Relaxed structures from a DFT study of Cl on O's site in Si2ON2 (Cmc21)

They can include metastable forms and reference structures, such as a clean host or a free molecule. Learned potentials proposed many of the starting structures, and made any amorphous part.

A periodic cell (ClN32O15Si32, charge +1), relaxed in r2SCAN:
80
Lattice="8.8846 -5.5009 0 -8.8846 -5.5009 0 0 -5.5009 -9.712" pbc="T T T"
O -4.513 -12.505 -9.521
O 4.513 -12.503 -9.523
O 0 -9.896 -9.434
Cl 0.002 -14.753 -9.307
N -6.974 -11.691 -8.97
N -1.969 -11.715 -8.965
N 1.969 -11.715 -8.965
N 6.974 -11.692 -8.971
N -2.495 -8.954 -8.96
N 2.493 -8.954 -8.96
N -6.144 -8.939 -8.962
N 6.145 -8.94 -8.962
Si -1.57 -11.847 -7.293
Si 1.569 -11.847 -7.293
Si -2.824 -9.086 -7.274
Si 2.823 -9.086 -7.275
Si -1.574 -6.307 -7.28
Si 1.573 -6.308 -7.279
Si -5.926 -9.069 -7.249
Si 5.925 -9.07 -7.249
O -0.001 -12.22 -7.081
O -0.001 -6.602 -7.038
O -4.378 -9.421 -6.945
O 4.377 -9.422 -6.946
N -6.908 -10.301 -6.554
N 6.907 -10.301 -6.553
N -2.529 -13.061 -6.54
N 2.528 -13.061 -6.539
N -1.881 -10.322 -6.543
N 1.881 -10.322 -6.543
N -2.481 -7.561 -6.544
N 2.481 -7.561 -6.544
Si -1.56 -10.171 -4.861
Si 1.56 -10.171 -4.861
Si -6.01 -7.417 -4.859
Si -2.869 -7.414 -4.874
Si 2.868 -7.414 -4.873
Si 6.009 -7.417 -4.86
Si -1.574 -4.668 -4.878
Si 1.573 -4.669 -4.878
O 0 -4.344 -4.665
O 0 -9.837 -4.562
O -4.438 -7.094 -4.61
O 4.438 -7.094 -4.609
N -1.943 -11.681 -4.113
N 1.943 -11.681 -4.112
N -6.403 -8.927 -4.117
N -2.505 -8.931 -4.126
N 2.505 -8.931 -4.126
N 6.403 -8.927 -4.117
N -1.938 -6.18 -4.117
N 1.938 -6.179 -4.116
Si -2.928 -9.058 -2.473
Si 2.927 -9.057 -2.473
Si -7.306 -6.323 -2.445
Si -1.566 -6.349 -2.444
Si 1.565 -6.349 -2.444
Si 7.305 -6.322 -2.445
Si -2.822 -3.591 -2.446
Si 2.821 -3.591 -2.446
O 0 -12.029 -2.165
O -4.487 -9.388 -2.2
O 4.486 -9.387 -2.2
O -0.001 -6.711 -2.196
N -2.051 -10.33 -1.69
N 2.05 -10.329 -1.69
N -6.451 -7.596 -1.678
N -2.523 -7.573 -1.684
N 2.522 -7.573 -1.683
N 6.451 -7.597 -1.679
N -1.918 -4.839 -1.681
N 1.917 -4.838 -1.681
Si -2.955 -7.391 -0.025
Si 2.954 -7.39 -0.025
Si -6.986 -4.687 -0.024
Si -1.57 -4.704 -0.004
Si 1.569 -4.704 -0.004
Si 6.986 -4.688 -0.024
Si -2.829 -1.955 -0.02
Si 2.828 -1.955 -0.019

A periodic cell (ClN32O15Si32, charge -1), relaxed in r2SCAN:
80
Lattice="8.8846 -5.5009 0 -8.8846 -5.5009 0 0 -5.5009 -9.712" pbc="T T T"
Si -1.283 -15.672 -9.696
Si 1.271 -15.646 -9.7
Si -2.854 -12.981 -9.7
Si 2.854 -12.973 -9.701
Si -1.593 -10.201 -9.706
Si 1.59 -10.193 -9.705
Si -2.857 -7.421 -9.697
Si 2.854 -7.409 -9.696
O -0.002 -9.938 -9.487
O -4.438 -12.7 -9.432
O 4.439 -12.693 -9.439
N -2.435 -14.499 -8.956
N 2.441 -14.49 -8.954
N -6.968 -11.68 -8.959
N 6.965 -11.696 -8.955
N -2.02 -11.679 -8.93
N 2.026 -11.669 -8.928
N -2.47 -8.939 -8.946
N 2.46 -8.926 -8.946
Si -1.584 -11.84 -7.283
Si 1.588 -11.832 -7.282
Si -6.037 -9.11 -7.304
Si -2.879 -9.097 -7.287
Si 2.877 -9.088 -7.289
Si 6.038 -9.116 -7.306
Si -1.572 -6.358 -7.289
Si 1.571 -6.348 -7.293
O 0.002 -12.111 -7.057
O -4.456 -9.41 -7.053
O 4.454 -9.407 -7.063
O 0 -6.682 -7.012
N -2.462 -13.11 -6.523
N 2.468 -13.101 -6.523
N -6.949 -10.34 -6.526
N -1.974 -10.342 -6.512
N 1.972 -10.333 -6.513
N 6.942 -10.35 -6.525
N -2.503 -7.594 -6.523
N 2.505 -7.583 -6.526
Si -6.04 -7.444 -4.855
Si -2.891 -7.447 -4.856
Si 2.892 -7.439 -4.858
Si 6.041 -7.45 -4.856
Si -1.582 -4.695 -4.856
Si 1.58 -4.688 -4.856
Si -1.577 -10.187 -4.849
Si 1.577 -10.179 -4.849
O -0.001 -9.86 -4.633
O -4.466 -7.137 -4.626
O 4.468 -7.135 -4.63
O -0.002 -4.392 -4.618
N -1.938 -11.698 -4.092
N 1.942 -11.69 -4.092
N 6.394 -8.95 -4.085
N -6.399 -8.942 -4.084
N -2.486 -8.944 -4.087
N 2.484 -8.934 -4.088
N -2.022 -6.178 -4.108
N 2.025 -6.17 -4.108
Si -1.603 -6.314 -2.453
Si 1.605 -6.307 -2.453
Si -2.821 -9.1 -2.399
Si 2.819 -9.092 -2.4
O 0.001 -6.494 -2.436
Si -7.324 -6.34 -2.415
Si 7.324 -6.349 -2.415
Si -2.906 -3.586 -2.417
Si 2.903 -3.578 -2.415
O -4.407 -9.432 -2.183
O 4.403 -9.435 -2.184
O 0.001 -1.257 -2.197
N -1.84 -10.322 -1.667
N 1.832 -10.31 -1.67
N -6.355 -7.561 -1.671
N -2.521 -7.556 -1.684
N 6.359 -7.572 -1.671
N 2.526 -7.546 -1.687
N -1.983 -4.826 -1.661
N 1.978 -4.818 -1.661
Cl 0.009 -8.082 -0.328

A periodic cell (ClN32O15Si32, charge -3), relaxed in r2SCAN:
80
Lattice="8.8846 -5.5009 0 -8.8846 -5.5009 0 0 -5.5009 -9.712" pbc="T T T"
Si 2.879 -12.98 -9.672
Si 1.6 -10.189 -9.688
Si -2.838 -7.447 -9.711
O -4.387 -12.773 -9.482
O 4.478 -12.635 -9.471
O -0.01 -9.967 -9.488
Si -7.801 -10.169 -9.42
N -2.399 -14.575 -8.991
N -6.922 -11.721 -9.015
N -2.487 -8.981 -8.966
N 2.465 -8.925 -8.956
N -1.872 -6.267 -8.957
N 2.543 -14.472 -8.923
N -2.014 -11.718 -8.942
N 2.079 -11.638 -8.902
Si 1.4 -6.103 -7.408
Si -1.557 -11.864 -7.299
Si 1.625 -11.79 -7.265
Si -6.002 -9.067 -7.276
Si -2.864 -9.103 -7.295
Si 6.039 -9.145 -7.347
Si 2.844 -8.985 -7.28
Si -1.532 -6.365 -7.29
O 4.438 -9.337 -7.089
O 0.033 -12.08 -7.047
O -4.422 -9.379 -6.995
O -0.021 -6.781 -6.84
N -2.426 -13.145 -6.551
N 2.449 -7.487 -6.561
N 2.5 -13.045 -6.49
N -1.959 -10.362 -6.539
N 6.88 -10.387 -6.518
N 1.973 -10.277 -6.503
N -2.508 -7.603 -6.538
N -6.816 -10.304 -6.436
Si -1.587 -10.218 -4.87
Si -2.895 -7.466 -4.878
Si 6.025 -7.487 -4.895
Si 2.852 -7.394 -4.91
Si -1.587 -4.727 -4.874
Si 1.575 -10.136 -4.836
Si -6.05 -7.398 -4.819
Si 1.602 -4.669 -4.838
O 4.459 -7.157 -4.686
O -0.021 -9.875 -4.63
O -4.459 -7.137 -4.595
O -0.007 -4.414 -4.646
N -1.949 -11.741 -4.14
N 1.964 -11.63 -4.064
N -2.521 -8.98 -4.126
N 6.384 -8.983 -4.103
N -6.454 -8.886 -4.056
N 2.448 -8.875 -4.078
N -2.003 -6.215 -4.116
N 2.051 -6.133 -4.068
Si -1.587 -6.359 -2.464
Si 7.307 -6.379 -2.456
Si -2.862 -9.141 -2.437
Si 2.774 -9.084 -2.37
O 0.016 -6.516 -2.418
Si -7.335 -6.259 -2.365
Si 1.624 -6.303 -2.429
Si -2.923 -3.62 -2.434
Si 2.855 -3.539 -2.408
O -0.008 -12.266 -2.276
O -4.456 -9.4 -2.21
O 4.385 -9.436 -2.215
N -1.963 -10.39 -1.723
N -2.483 -7.614 -1.709
N 6.382 -7.624 -1.687
N -6.362 -7.529 -1.679
N 2.554 -7.519 -1.663
N -1.998 -4.87 -1.676
N 1.785 -10.252 -1.626
N 1.954 -4.796 -1.65
Cl 0.074 -8.009 -0.179
Si 7.66 -4.782 -0.052
Si -2.799 -7.556 -0.009
Si -1.6 -4.739 -0.007
Si 2.889 -1.92 -0.001

A periodic cell (ClN32O15Si32, charge -2, atomic moments summing to 0.3 μB), relaxed in r2SCAN:
80
Lattice="8.8846 -5.5009 0 -8.8846 -5.5009 0 0 -5.5009 -9.712" pbc="T T T"
Si -1.173 -15.705 -9.69
Si -2.845 -13.009 -9.704
Si 2.864 -12.986 -9.694
Si -1.599 -10.209 -9.707
Si 1.592 -10.198 -9.698
Si -2.842 -7.414 -9.7
Si 2.849 -7.408 -9.694
Si 1.152 -15.665 -9.618
O -0.005 -9.951 -9.484
O -4.436 -12.717 -9.442
O 4.454 -12.675 -9.447
N -2.412 -14.52 -8.973
N 2.456 -14.493 -8.96
N -6.984 -11.7 -8.953
N 7.003 -11.716 -8.956
N -2.473 -8.944 -8.953
N -2.031 -11.685 -8.933
N 2.04 -11.668 -8.922
N 2.461 -8.932 -8.945
Si -1.586 -11.839 -7.289
Si 1.593 -11.828 -7.281
Si -6.043 -9.107 -7.314
Si -2.88 -9.087 -7.292
Si 2.881 -9.077 -7.287
Si 6.054 -9.124 -7.328
Si -1.543 -6.345 -7.292
Si 1.55 -6.323 -7.293
O 0.003 -12.09 -7.06
O -4.455 -9.391 -7.052
O 4.461 -9.394 -7.076
O 0.005 -6.727 -6.931
N -2.452 -13.117 -6.531
N 2.458 -13.1 -6.516
N 6.92 -10.359 -6.512
N -6.908 -10.346 -6.499
N -1.979 -10.34 -6.521
N 1.981 -10.328 -6.508
N -2.501 -7.587 -6.532
N 2.505 -7.575 -6.527
Si -1.584 -10.187 -4.855
Si 6.045 -7.454 -4.866
Si -2.894 -7.444 -4.868
Si 2.889 -7.437 -4.862
Si -1.585 -4.701 -4.857
Si 1.587 -4.689 -4.85
Si 1.579 -10.174 -4.843
Si -6.049 -7.436 -4.85
O -0.005 -9.861 -4.645
O -4.47 -7.138 -4.633
O 4.471 -7.146 -4.64
O -0.001 -4.404 -4.626
N -1.948 -11.699 -4.106
N 1.951 -11.678 -4.083
N -6.417 -8.929 -4.075
N -2.497 -8.942 -4.1
N 2.479 -8.927 -4.081
N 6.403 -8.949 -4.085
N -2.029 -6.181 -4.107
N 2.037 -6.166 -4.097
O 0.001 -6.484 -2.453
Si -1.606 -6.322 -2.454
Si -2.833 -9.109 -2.406
Si 2.81 -9.102 -2.383
Si -7.333 -6.309 -2.396
Si 1.609 -6.311 -2.446
Si 7.319 -6.332 -2.421
Si -2.902 -3.583 -2.417
Si 2.882 -3.565 -2.409
O -0.005 -12.271 -2.261
O -4.428 -9.411 -2.194
O 4.408 -9.424 -2.192
N -1.881 -10.326 -1.679
N -6.374 -7.554 -1.666
N -2.527 -7.56 -1.694
N 6.37 -7.574 -1.675
N 2.537 -7.541 -1.683
N -1.983 -4.83 -1.663
N 1.97 -4.816 -1.655
N 1.836 -10.301 -1.641
Cl 0.016 -8.05 -0.337

A periodic cell (ClN32O15Si32, atomic moments summing to 0.5 μB), relaxed in r2SCAN:
80
Lattice="8.8846 -5.5009 0 -8.8846 -5.5009 0 0 -5.5009 -9.712" pbc="T T T"
Si -2.913 -12.941 -9.708
Si 2.913 -12.936 -9.71
Si -1.583 -10.202 -9.71
Si 1.579 -10.198 -9.71
O -4.479 -12.604 -9.454
O 4.479 -12.598 -9.462
O -0.002 -9.915 -9.472
N -6.974 -11.679 -8.957
N 6.972 -11.687 -8.955
N -6.292 -8.975 -8.956
N 6.297 -8.98 -8.956
N -2.478 -8.943 -8.951
N 2.471 -8.937 -8.951
N -1.985 -11.701 -8.949
N 1.987 -11.697 -8.949
Si -1.577 -11.848 -7.286
Si 1.578 -11.844 -7.286
Si -5.98 -9.097 -7.277
Si -2.85 -9.091 -7.279
Si 2.848 -9.087 -7.28
Si 5.98 -9.101 -7.278
Si -1.569 -6.334 -7.278
Si 1.567 -6.329 -7.279
O 0 -12.17 -7.062
O -4.415 -9.42 -6.998
O 4.413 -9.418 -7.003
O 0 -6.653 -7.008
N -2.499 -13.09 -6.532
N 2.501 -13.086 -6.532
N -6.935 -10.321 -6.532
N -1.93 -10.335 -6.527
N 1.928 -10.331 -6.528
N 6.931 -10.326 -6.531
N -2.492 -7.577 -6.53
N 2.493 -7.572 -6.532
Si -1.57 -10.184 -4.854
Si 1.57 -10.18 -4.854
Si -6.019 -7.435 -4.859
Si -2.876 -7.433 -4.86
Si 2.877 -7.429 -4.862
Si 6.02 -7.438 -4.859
Si -1.577 -4.682 -4.858
Si 1.576 -4.678 -4.858
O 0 -9.857 -4.597
O -4.448 -7.116 -4.616
O 4.449 -7.115 -4.617
O -0.001 -4.371 -4.621
N -1.946 -11.694 -4.105
N 1.948 -11.691 -4.106
N -6.395 -8.937 -4.097
N -2.493 -8.94 -4.103
N 2.492 -8.935 -4.104
N 6.393 -8.941 -4.098
N -1.975 -6.183 -4.106
N 1.976 -6.179 -4.106
Si -2.866 -9.087 -2.432
Si 2.865 -9.083 -2.433
Si -7.315 -6.344 -2.436
Si -1.591 -6.328 -2.44
Si 1.589 -6.325 -2.441
Si 7.316 -6.348 -2.435
Si -2.875 -3.588 -2.428
Si 2.874 -3.586 -2.427
O -0.001 -6.592 -2.277
O 0.001 -12.188 -2.201
O -4.438 -9.416 -2.191
O 4.436 -9.414 -2.191
N -1.938 -10.338 -1.684
N 1.936 -10.335 -1.685
N -6.391 -7.579 -1.675
N -2.515 -7.571 -1.673
N 2.514 -7.568 -1.674
N 6.393 -7.583 -1.674
N -1.965 -4.832 -1.667
N 1.96 -4.828 -1.667
Cl 0.004 -8.454 -0.218
Si 7.334 -4.654 -0.011
Si -7.333 -4.645 -0.012
Si -2.837 -1.931 0.001
Si 2.836 -1.927 0

A periodic cell (ClN32O15Si32, charge -3), relaxed in r2SCAN:
80
Lattice="8.8846 -5.5009 0 -8.8846 -5.5009 0 0 -5.5009 -9.712" pbc="T T T"
Si 2.86 -12.949 -9.709
Si -1.583 -10.219 -9.71
Si 1.582 -10.173 -9.699
Si -2.873 -7.441 -9.701
Si 2.841 -7.378 -9.662
O -4.41 -12.668 -9.481
O -0.011 -9.859 -9.492
O 4.447 -12.588 -9.449
N -2.486 -14.55 -9.027
N 2.471 -14.453 -9.046
N -1.924 -11.741 -8.96
N -2.522 -8.985 -8.967
N 2.534 -8.975 -8.964
N 1.937 -11.682 -8.948
N -1.904 -6.253 -8.948
N 1.902 -6.266 -8.93
Cl -0.001 -14.354 -7.639
Si -6.121 -9.104 -7.378
Si -1.576 -11.844 -7.28
Si 1.584 -11.807 -7.269
Si -2.937 -9.107 -7.299
Si 2.899 -9.068 -7.29
Si 6.07 -9.133 -7.34
Si -1.561 -6.376 -7.278
Si 1.588 -6.338 -7.334
O -4.512 -9.317 -7.106
O 4.48 -9.336 -7.083
O -0.002 -11.754 -6.916
O 0.002 -6.615 -6.933
N -2.457 -13.123 -6.537
N 2.447 -13.085 -6.519
N -6.808 -10.401 -6.479
N -2.101 -10.376 -6.515
N 6.787 -10.439 -6.48
N 2.071 -10.338 -6.494
N -2.473 -7.638 -6.521
N 2.468 -7.605 -6.503
Si -1.593 -10.214 -4.881
Si 1.589 -10.176 -4.852
Si -2.884 -7.476 -4.861
Si 6.025 -7.476 -4.879
Si -6.059 -7.429 -4.856
Si 2.869 -7.432 -4.864
Si -1.599 -4.737 -4.865
Si 1.59 -4.696 -4.873
O -0.013 -9.854 -4.703
O -4.46 -7.149 -4.634
O 4.459 -7.132 -4.637
O -0.014 -4.432 -4.644
N -1.936 -11.735 -4.122
N 1.945 -11.673 -4.065
N -2.504 -8.979 -4.096
N 6.384 -8.98 -4.092
N -6.439 -8.923 -4.079
N 2.488 -8.92 -4.096
N -1.972 -6.235 -4.088
N 1.988 -6.176 -4.088
Si -2.86 -9.137 -2.415
Si 2.816 -9.081 -2.41
Si -1.564 -6.371 -2.427
Si 7.3 -6.385 -2.439
Si -7.343 -6.264 -2.353
Si 1.617 -6.306 -2.426
Si -2.913 -3.631 -2.423
Si 2.852 -3.529 -2.41
O 4.398 -9.483 -2.207
O -4.455 -9.391 -2.209
O 8.865 -6.749 -2.215
O 0.027 -6.586 -2.249
N -1.968 -10.399 -1.695
N 1.731 -10.196 -1.73
N -2.469 -7.619 -1.684
N 6.356 -7.622 -1.678
N -6.373 -7.525 -1.657
N 2.62 -7.498 -1.718
N -1.976 -4.868 -1.668
N 1.945 -4.792 -1.664
Si 0.809 -9.279 -0.333
Si -2.844 -7.518 -0.003
Si 7.57 -4.731 -0.036

A periodic cell (ClN64O31Si64, charge +1), relaxed in r2SCAN:
160
Lattice="-8.8846 0 9.712 8.8846 0 9.712 -8.8846 11.0019 0" pbc="T T T"
N -6.378 7.549 0.762
Si -1.576 4.663 2.428
Si -6.012 7.417 2.44
Si -7.298 10.18 2.439
Si -2.955 1.928 2.471
O -8.885 9.89 2.635
O -4.441 7.095 2.686
N -1.973 0.693 3.169
N 1.974 0.692 3.17
N -2.52 3.433 3.182
N -6.945 6.188 3.194
N -6.39 8.933 3.187
Si -1.575 0.83 4.846
Si 1.575 0.83 4.846
Si -6.017 3.586 4.854
Si -2.873 3.585 4.863
Si -7.314 6.331 4.87
Si -1.57 6.33 4.85
Si -11.756 9.079 4.863
Si -6.013 9.079 4.863
O 0 1.149 5.059
O -4.445 3.905 5.11
O -8.884 6.66 5.117
O -4.442 9.408 5.107
N -6.38 2.068 5.601
N -2.483 2.075 5.608
N 2.483 2.075 5.608
N -6.945 4.817 5.62
N -1.942 4.822 5.606
N -6.382 7.57 5.619
N -2.504 7.564 5.606
N -10.826 10.324 5.607
N -6.943 10.323 5.607
Si -5.964 1.946 7.253
Si -2.831 1.925 7.284
Si 2.831 1.926 7.284
Si -7.315 4.664 7.292
Si -1.567 4.677 7.277
Si 1.567 4.677 7.277
Si -11.752 7.418 7.292
Si -6.017 7.418 7.293
Si -2.872 7.407 7.276
Si -10.453 10.169 7.282
Si -7.316 10.169 7.282
Si -1.583 10.166 7.287
O -4.406 1.612 7.52
O 4.406 1.613 7.52
O -8.885 4.318 7.549
O 0 4.355 7.518
O -4.443 7.096 7.537
O -8.885 9.832 7.519
N -6.842 0.67 8.034
N -1.924 0.678 8.041
N 1.924 0.678 8.042
N -6.36 3.43 8.046
N -2.463 3.427 8.042
N 2.464 3.427 8.042
N -10.824 6.173 8.046
N -6.945 6.173 8.046
N -1.943 6.178 8.041
N 1.943 6.178 8.041
N -11.38 8.931 8.039
N -6.389 8.931 8.039
N -2.482 8.912 8.041
Si -6.962 0.802 9.702
Si -1.568 0.821 9.719
Si 1.569 0.821 9.719
Si 6.962 0.803 9.702
Si -5.928 3.618 9.703
Si -2.821 3.586 9.714
Si 2.821 3.586 9.714
Si 5.927 3.619 9.703
Si -10.459 6.315 9.72
Si -7.31 6.315 9.72
Si -1.56 6.325 9.711
Si 1.56 6.326 9.712
Si -14.882 9.031 9.705
Si -2.886 9.031 9.705
Si -11.748 9.072 9.711
Si -6.02 9.072 9.71
O -4.377 4.003 9.933
O 4.376 4.004 9.933
O 0 6.706 9.949
O -13.326 9.404 9.948
O -4.443 9.404 9.948
O 0 1.152 9.976
O -8.884 6.616 9.983
Cl -8.884 1.717 10.169
N -6.144 2.062 10.469
N -2.502 2.064 10.475
N 2.502 2.065 10.474
N 6.143 2.063 10.469
N -10.845 4.794 10.466
N -6.925 4.793 10.466
N -1.884 4.812 10.471
N 1.883 4.812 10.471
N -2.506 7.549 10.474
N -11.384 7.563 10.469
N -6.385 7.563 10.469
N -15.794 10.306 10.467
N -10.831 10.314 10.471
N -6.938 10.313 10.471
N -1.976 10.306 10.467
Si -7.309 4.663 12.14
Si -11.754 7.42 12.144
Si -6.015 7.42 12.143
Si -10.448 10.164 12.142
Si -7.322 10.164 12.142
Si -5.93 1.928 12.184
Si -2.829 1.923 12.159
Si 2.829 1.923 12.159
Si -1.559 4.682 12.153
Si 1.558 4.682 12.153
Si -2.872 7.417 12.152
Si -1.587 10.181 12.151
O -8.885 4.327 12.374
O 0 4.349 12.435
O -4.443 7.096 12.398
O -8.885 9.802 12.38
O -4.384 1.578 12.488
O 4.384 1.578 12.488
N -1.894 0.681 12.898
N 1.894 0.681 12.897
N -6.364 3.434 12.894
N -2.488 3.442 12.897
N 2.488 3.442 12.897
N -10.821 6.176 12.888
N -6.948 6.176 12.888
N -1.939 6.188 12.906
N -11.391 8.934 12.894
N -6.378 8.934 12.894
N -2.495 8.933 12.899
Si -1.562 0.824 14.577
Si 1.562 0.824 14.577
Si -6.011 3.584 14.575
Si -2.867 3.586 14.566
Si -7.314 6.33 14.562
Si -1.569 6.331 14.581
Si -11.757 9.076 14.567
Si -6.011 9.076 14.567
O -4.439 3.905 14.822
O -8.884 6.658 14.816
O -4.442 9.408 14.819
O 0 1.157 14.868
N -2.504 2.068 15.314
N -6.943 4.822 15.318
N -1.939 4.817 15.332
N -6.38 7.564 15.317
N -2.502 7.57 15.331
N -10.823 10.313 15.327
N -6.946 10.313 15.327
Si -2.921 1.946 16.966
Si -1.57 4.664 17.004
Si -6.012 7.407 16.988
Si -7.302 10.166 16.998
O -4.441 7.096 17.249
O -8.885 9.943 17.281
N -2.042 0.67 17.746
N -2.525 3.43 17.758
N -6.401 8.912 17.753

A periodic cell (ClN64O31Si64, charge -1), relaxed in r2SCAN:
160
Lattice="-8.8846 0 9.712 8.8846 0 9.712 -8.8846 11.0019 0" pbc="T T T"
N -6.385 7.579 0.744
Si -2.845 1.896 2.405
Si -1.58 4.674 2.429
Si -6.014 7.432 2.414
Si -7.324 10.166 2.42
O -4.442 7.103 2.666
O -8.885 9.827 2.725
N -1.933 0.665 3.193
N 1.93 0.669 3.193
N -2.47 3.407 3.184
N -6.943 6.19 3.163
N -6.379 8.935 3.181
Si -5.992 3.575 4.85
Si -7.305 6.334 4.839
Si -1.571 0.819 4.862
Si 1.569 0.822 4.862
Si -2.848 3.559 4.85
Si -1.574 6.324 4.866
Si -11.754 9.08 4.854
Si -6.015 9.083 4.853
O -0.001 1.151 5.12
O -4.417 3.882 5.086
O -8.886 6.636 5.069
O -4.441 9.405 5.1
N -6.391 2.076 5.614
N -2.504 2.052 5.619
N 2.502 2.055 5.619
N -6.87 4.847 5.585
N -1.933 4.806 5.615
N -6.395 7.58 5.61
N -2.497 7.57 5.617
N -10.827 10.314 5.617
N -6.942 10.317 5.617
Si -7.286 4.701 7.246
Si -6.062 1.917 7.307
Si -2.906 1.909 7.287
Si 2.904 1.913 7.287
O -8.884 4.506 7.262
Si -1.576 4.663 7.291
Si 1.575 4.667 7.291
Si -11.759 7.429 7.284
Si -6.013 7.432 7.283
Si -2.866 7.436 7.292
Si -10.463 10.172 7.289
Si -7.309 10.176 7.289
Si -1.556 10.18 7.289
O -4.478 1.566 7.533
O 4.476 1.57 7.535
O -0.001 4.34 7.543
O -4.44 7.112 7.523
O -8.886 9.861 7.537
N -7.055 0.706 8.041
N -1.961 0.678 8.042
N 1.958 0.681 8.041
N -2.519 3.424 8.037
N 2.519 3.428 8.036
N -6.361 3.463 8.014
N -10.846 6.189 8.044
N -6.924 6.192 8.044
N -1.946 6.181 8.038
N 1.94 6.186 8.037
N -11.392 8.938 8.045
N -6.38 8.941 8.044
N -2.505 8.95 8.039
Cl -8.879 2.936 9.417
Si -1.576 0.826 9.711
Si 1.575 0.829 9.711
Si 7.62 0.844 9.723
Si -7.628 0.86 9.721
Si -11.712 3.532 9.718
Si -6.054 3.535 9.719
Si -2.89 3.563 9.712
Si 2.89 3.567 9.711
Si -10.471 6.321 9.716
Si -7.299 6.323 9.716
Si -1.58 6.327 9.713
Si 1.577 6.331 9.712
Si -14.926 9.121 9.72
Si -11.768 9.084 9.72
Si -6.003 9.087 9.718
Si -2.846 9.115 9.719
O 0 1.148 9.944
O -8.885 6.608 9.949
O -4.466 3.827 9.969
O 4.468 3.826 9.966
O -0.002 6.632 9.959
O -13.339 9.412 9.969
O -4.432 9.412 9.963
N -6.446 2.011 10.465
N 6.451 2.008 10.464
N -2.494 2.062 10.47
N 2.492 2.067 10.469
N -10.896 4.845 10.493
N -6.87 4.848 10.494
N -1.965 4.813 10.461
N 1.966 4.818 10.461
N -11.373 7.582 10.474
N -6.401 7.587 10.475
N -2.504 7.574 10.456
N -15.887 10.326 10.464
N -10.83 10.321 10.469
N -6.937 10.325 10.469
N -1.887 10.318 10.466
Si -6.039 1.898 12.118
Si -2.885 1.918 12.138
Si 2.885 1.921 12.137
Si -7.303 4.677 12.142
Si -1.579 4.669 12.133
Si 1.579 4.672 12.133
Si -11.752 7.423 12.144
Si -6.02 7.427 12.144
Si -2.874 7.428 12.127
Si -10.46 10.176 12.142
Si -7.309 10.179 12.142
Si -1.561 10.162 12.134
O -4.456 1.594 12.379
O 4.456 1.596 12.375
O 0 4.347 12.366
O -8.884 4.385 12.378
O -4.446 7.103 12.378
O -8.884 9.859 12.382
N -1.954 0.681 12.895
N 1.952 0.686 12.894
N -6.411 3.411 12.896
N -2.508 3.429 12.889
N 2.51 3.432 12.888
N -10.839 6.181 12.91
N -6.933 6.185 12.91
N -1.945 6.186 12.875
N -11.379 8.933 12.901
N -6.389 8.938 12.901
N -2.505 8.93 12.894
Si -1.576 0.833 14.569
Si 1.575 0.836 14.568
Si -6.036 3.562 14.563
Si -2.893 3.572 14.563
Si -7.312 6.327 14.578
Si -1.581 6.331 14.551
Si -11.751 9.082 14.575
Si -6.019 9.086 14.576
O -0.001 1.152 14.794
O -4.466 3.883 14.799
O -8.886 6.652 14.821
O -4.443 9.405 14.813
N -2.496 2.072 15.326
N -6.951 4.81 15.327
N -2.013 4.844 15.297
N -6.39 7.575 15.329
N -2.493 7.576 15.322
N -10.832 10.328 15.326
N -6.936 10.332 15.327
Si -2.824 1.913 17.019
Si -1.598 4.698 16.958
Si -6.021 7.44 17.005
Si -7.329 10.184 17.002
O -4.448 7.108 17.234
O -8.884 9.765 17.208
N -2.518 3.458 17.727
N -1.835 0.7 17.756
N -6.379 8.954 17.751
